Relaxed structures: GeSe2

A uniaxial stress strained GeSe2 along [100]. Positive strain is tensile. The atoms and the rest of the lattice relaxed, so that the only stress is the imposed one.

GeSe2 (I-42d), -0.8% uniaxial strain along [100], relaxed in PBEsol (VASP):
{"group": "I2_12_12_1", "cell": {"a": 5.742, "b": 5.761, "c": 9.684}, "sites": [["Ge", "4c", 0, 0.25, 0.6252], ["Se", "4a", 0.2466, 0, 0.25], ["Se", "4b", 0.25, 0.4973, 0]]}

GeSe2 (I-42d), -1.6% uniaxial strain along [100], relaxed in PBEsol (VASP):
{"group": "I2_12_12_1", "cell": {"a": 5.695, "b": 5.732, "c": 9.758}, "sites": [["Ge", "4c", 0, 0.25, 0.6253], ["Se", "4a", 0.2443, 0, 0.25], ["Se", "4b", 0.25, 0.4956, 0]]}

GeSe2 (I-42d), -2.4% uniaxial strain along [100], relaxed in PBEsol (VASP):
{"group": "I2_12_12_1", "cell": {"a": 5.649, "b": 5.704, "c": 9.832}, "sites": [["Ge", "4c", 0, 0.25, 0.6254], ["Se", "4a", 0.242, 0, 0.25], ["Se", "4b", 0.25, 0.494, 0]]}

GeSe2 (I-42d), -2.4% uniaxial strain along [100], other dimensions held, relaxed in PBEsol (VASP):
{"group": "I2_12_12_1", "cell": {"a": 5.649, "b": 5.788, "c": 9.61}, "sites": [["Ge", "4c", 0, 0.25, 0.6262], ["Se", "4a", 0.2412, 0, 0.25], ["Se", "4b", 0.25, 0.4962, 0]]}
